Relaxed structures: WPd4

In WPd4, every Pd atom was replaced by Ni, Cu or Au. Each began in the structure of WPd4, and the atoms and the lattice relaxed within its symmetry.

WPd4 (R-3m), relaxed in AM05 (VASP):
{"group": "R-3m", "cell": {"a": 2.752, "c": 33.552}, "sites": [["Pd", "6c", 0, 0, 0.2004], ["Pd", "6c", 0, 0, 0.3987], ["W", "3a", 0, 0, 0]]}

WPd4 (R-3m), relaxed in r2SCAN-L (VASP):
{"group": "R-3m", "cell": {"a": 2.793, "c": 34.145}, "sites": [["Pd", "6c", 0, 0, 0.2005], ["Pd", "6c", 0, 0, 0.3984], ["W", "3a", 0, 0, 0]]}

WPd4 (R-3m), relaxed in HISS (our DFT code):
{"group": "R-3m", "cell": {"a": 2.765, "c": 33.893}, "sites": [["Pd", "6c", 0, 0, 0.2007], ["Pd", "6c", 0, 0, 0.398], ["W", "3a", 0, 0, 0]]}

WPd4 (R-3m), relaxed in optB88-vdW (SIESTA):
{"group": "R-3m", "cell": {"a": 2.795, "c": 34.098}, "sites": [["Pd", "6c", 0, 0, 0.2004], ["Pd", "6c", 0, 0, 0.3984], ["W", "3a", 0, 0, 0]]}

WNi4 (R-3m), spin-polarized, relaxed in PBEsol (our DFT code):
{"group": "R-3m", "cell": {"a": 2.586, "c": 30.438}, "sites": [["Ni", "6c", 0, 0, 0.1983], ["Ni", "6c", 0, 0, 0.4038], ["W", "3a", 0, 0, 0]]}

WNi4 (R-3m), spin-polarized, relaxed in AM05 (VASP):
{"group": "R-3m", "cell": {"a": 2.585, "c": 30.4}, "sites": [["Ni", "6c", 0, 0, 0.1984], ["Ni", "6c", 0, 0, 0.4037], ["W", "3a", 0, 0, 0]]}

WCu4 (R-3m), relaxed in AM05 (VASP):
{"group": "R-3m", "cell": {"a": 2.633, "c": 31.375}, "sites": [["Cu", "6c", 0, 0, 0.1985], ["Cu", "6c", 0, 0, 0.4043], ["W", "3a", 0, 0, 0]]}

WCu4 (R-3m), relaxed in HISS (our DFT code):
{"group": "R-3m", "cell": {"a": 2.651, "c": 32.125}, "sites": [["Cu", "6c", 0, 0, 0.1988], ["Cu", "6c", 0, 0, 0.4039], ["W", "3a", 0, 0, 0]]}

WAu4 (R-3m), relaxed in AM05 (VASP):
{"group": "R-3m", "cell": {"a": 2.85, "c": 35.279}, "sites": [["Au", "6c", 0, 0, 0.2009], ["Au", "6c", 0, 0, 0.3978], ["W", "3a", 0, 0, 0]]}

WAu4 (R-3m), relaxed in r2SCAN-L (VASP):
{"group": "R-3m", "cell": {"a": 2.895, "c": 36.197}, "sites": [["Au", "6c", 0, 0, 0.2014], ["Au", "6c", 0, 0, 0.3972], ["W", "3a", 0, 0, 0]]}

WAu4 (R-3m), relaxed in HISS (our DFT code):
{"group": "R-3m", "cell": {"a": 2.859, "c": 35.914}, "sites": [["Au", "6c", 0, 0, 0.2011], ["Au", "6c", 0, 0, 0.3976], ["W", "3a", 0, 0, 0]]}

WAu4 (R-3m), relaxed in optB88-vdW (SIESTA):
{"group": "R-3m", "cell": {"a": 2.913, "c": 36.207}, "sites": [["Au", "6c", 0, 0, 0.2013], ["Au", "6c", 0, 0, 0.397], ["W", "3a", 0, 0, 0]]}

WNi4 (R-3m), held on the lattice of WPd4, spin-polarized, relaxed in r2SCAN (our DFT code):
{"group": "R-3m", "cell": {"a": 2.773, "c": 33.899}, "sites": [["Ni", "6c", 0, 0, 0.1973], ["Ni", "6c", 0, 0, 0.3994], ["W", "3a", 0, 0, 0]]}

WNi4 (R-3m), held on the lattice of WPd4, spin-polarized, relaxed in PBEsol (our DFT code):
{"group": "R-3m", "cell": {"a": 2.756, "c": 33.603}, "sites": [["Ni", "6c", 0, 0, 0.1977], ["Ni", "6c", 0, 0, 0.399], ["W", "3a", 0, 0, 0]]}

WNi4 (R-3m), held on the lattice of WPd4, spin-polarized, relaxed in AM05 (VASP):
{"group": "R-3m", "cell": {"a": 2.752, "c": 33.551}, "sites": [["Ni", "6c", 0, 0, 0.1978], ["Ni", "6c", 0, 0, 0.3989], ["W", "3a", 0, 0, 0]]}

WNi4 (R-3m), held on the lattice of WPd4, spin-polarized, relaxed in HISS (our DFT code) (doubtful):
{"group": "R-3m", "cell": {"a": 2.765, "c": 33.895}, "sites": [["Ni", "6c", 0, 0, 0.2006], ["Ni", "6c", 0, 0, 0.3991], ["W", "3a", 0, 0, 0]]}
